Relaxed structures: AgCuGa4

In AgCuGa4, a fraction x of the Cu atoms was replaced by Au. Every composition used one cell of 12 atoms with 2 of these sites, and the atoms and the lattice relaxed.

AgCuGa4 (P4/mmm), relaxed in PBEsol (our DFT code):
{"group": "P4/mmm", "cell": {"a": 4.061, "c": 6.269}, "sites": [["Ag", "1d", 0.5, 0.5, 0.5], ["Cu", "1a", 0, 0, 0], ["Ga", "4i", 0, 0.5, 0.2273]]}

AgCuGa4 (P4/mmm), relaxed in BEEF-vdW (VASP):
{"group": "P4/mmm", "cell": {"a": 4.188, "c": 6.587}, "sites": [["Ag", "1d", 0.5, 0.5, 0.5], ["Cu", "1a", 0, 0, 0], ["Ga", "4i", 0, 0.5, 0.2242]]}

AgCuGa4 (P4/mmm), relaxed in vdW-DF-cx (VASP):
{"group": "P4/mmm", "cell": {"a": 4.076, "c": 6.291}, "sites": [["Ag", "1d", 0.5, 0.5, 0.5], ["Cu", "1a", 0, 0, 0], ["Ga", "4i", 0, 0.5, 0.2281]]}

AgCuGa4 (P4/mmm), relaxed in r2SCAN+rVV10 (our DFT code):
{"group": "P4/mmm", "cell": {"a": 4.05, "c": 6.28}, "sites": [["Ag", "1d", 0.5, 0.5, 0.5], ["Cu", "1a", 0, 0, 0], ["Ga", "4i", 0, 0.5, 0.2254]]}

AgCuGa4 (P4/mmm), relaxed in HSE12s (our DFT code):
{"group": "P4/mmm", "cell": {"a": 4.097, "c": 6.43}, "sites": [["Ag", "1d", 0.5, 0.5, 0.5], ["Cu", "1a", 0, 0, 0], ["Ga", "4i", 0, 0.5, 0.2254]]}

AgCuGa4 (P4/mmm), relaxed in HSE06 (our DFT code):
{"group": "P4/mmm", "cell": {"a": 4.094, "c": 6.403}, "sites": [["Ag", "1d", 0.5, 0.5, 0.5], ["Cu", "1a", 0, 0, 0], ["Ga", "4i", 0, 0.5, 0.2255]]}

Ag2CuAuGa8 (I4/mmm), relaxed in PBEsol (our DFT code) (doubtful: two programs disagree under PBEsol):
{"group": "I4/mmm", "cell": {"a": 5.96, "c": 12.233}, "sites": [["Ag", "4d", 0, 0.5, 0.25], ["Au", "2a", 0, 0, 0], ["Cu", "2b", 0, 0, 0.5], ["Ga", "16m", 0.2396, 0.2396, 0.3805]]}

Ag2CuAuGa8 (I4/mmm), relaxed in BEEF-vdW (VASP):
{"group": "I4/mmm", "cell": {"a": 6.133, "c": 12.87}, "sites": [["Ag", "4d", 0, 0.5, 0.25], ["Au", "2a", 0, 0, 0], ["Cu", "2b", 0, 0, 0.5], ["Ga", "16m", 0.2391, 0.2391, 0.3818]]}

Ag2CuAuGa8 (I4/mmm), relaxed in vdW-DF-cx (VASP):
{"group": "I4/mmm", "cell": {"a": 5.979, "c": 12.274}, "sites": [["Ag", "4d", 0, 0.5, 0.25], ["Au", "2a", 0, 0, 0], ["Cu", "2b", 0, 0, 0.5], ["Ga", "16m", 0.2396, 0.2396, 0.3803]]}

Ag2CuAuGa8 (I4/mmm), relaxed in r2SCAN+rVV10 (our DFT code):
{"group": "I4/mmm", "cell": {"a": 5.92, "c": 12.316}, "sites": [["Ag", "4d", 0, 0.5, 0.25], ["Au", "2a", 0, 0, 0], ["Cu", "2b", 0, 0, 0.5], ["Ga", "16m", 0.2394, 0.2394, 0.3811]]}

Ag2CuAuGa8 (I4/mmm), relaxed in HSE12s (our DFT code):
{"group": "I4/mmm", "cell": {"a": 5.979, "c": 12.587}, "sites": [["Ag", "4d", 0, 0.5, 0.25], ["Au", "2a", 0, 0, 0], ["Cu", "2b", 0, 0, 0.5], ["Ga", "16m", 0.2403, 0.2403, 0.3816]]}

Ag2CuAuGa8 (I4/mmm), relaxed in HSE06 (our DFT code):
{"group": "I4/mmm", "cell": {"a": 5.987, "c": 12.514}, "sites": [["Ag", "4d", 0, 0.5, 0.25], ["Au", "2a", 0, 0, 0], ["Cu", "2b", 0, 0, 0.5], ["Ga", "16m", 0.2403, 0.2403, 0.3814]]}

AgAuGa4 (P4/mmm), relaxed in r2SCAN (our DFT code) (doubtful: two programs disagree under PBEsol):
{"group": "P4/mmm", "cell": {"a": 4.3, "c": 6.201}, "sites": [["Ag", "1d", 0.5, 0.5, 0.5], ["Au", "1a", 0, 0, 0], ["Ga", "4i", 0, 0.5, 0.2479]]}

AgAuGa4 (P4/mmm), relaxed in PBEsol (our DFT code) (doubtful: two programs disagree under PBEsol):
{"group": "P4/mmm", "cell": {"a": 4.285, "c": 6.17}, "sites": [["Ag", "1d", 0.5, 0.5, 0.5], ["Au", "1a", 0, 0, 0], ["Ga", "4i", 0, 0.5, 0.2487]]}

AgAuGa4 (P4/mmm), relaxed in HSE06 (our DFT code):
{"group": "P4/mmm", "cell": {"a": 4.326, "c": 6.237}, "sites": [["Ag", "1d", 0.5, 0.5, 0.5], ["Au", "1a", 0, 0, 0], ["Ga", "4i", 0, 0.5, 0.2467]]}
